Relaxed structures: DyNbO4

In DyNbO4, every Dy atom was replaced by Gd or Lu. Each began in the structure of DyNbO4, and the atoms and the lattice relaxed within its symmetry.

DyNbO4 (I41/amd), spin-polarized, relaxed in PBEsol (VASP):
{"group": "I4_1/amd", "origin": 2, "cell": {"a": 7.237, "c": 6.611}, "sites": [["Dy", "4a", 0, 0.25, 0.875], ["Nb", "4b", 0, 0.25, 0.375], ["O", "16h", 0, 0.0574, 0.1929]]}

LuNbO4 (I41/amd), held on the lattice of DyNbO4, relaxed in PBEsol (VASP):
{"group": "I4_1/amd", "origin": 2, "cell": {"a": 7.237, "c": 6.611}, "sites": [["Lu", "4a", 0, 0.25, 0.875], ["Nb", "4b", 0, 0.25, 0.375], ["O", "16h", 0, 0.0561, 0.1927]]}
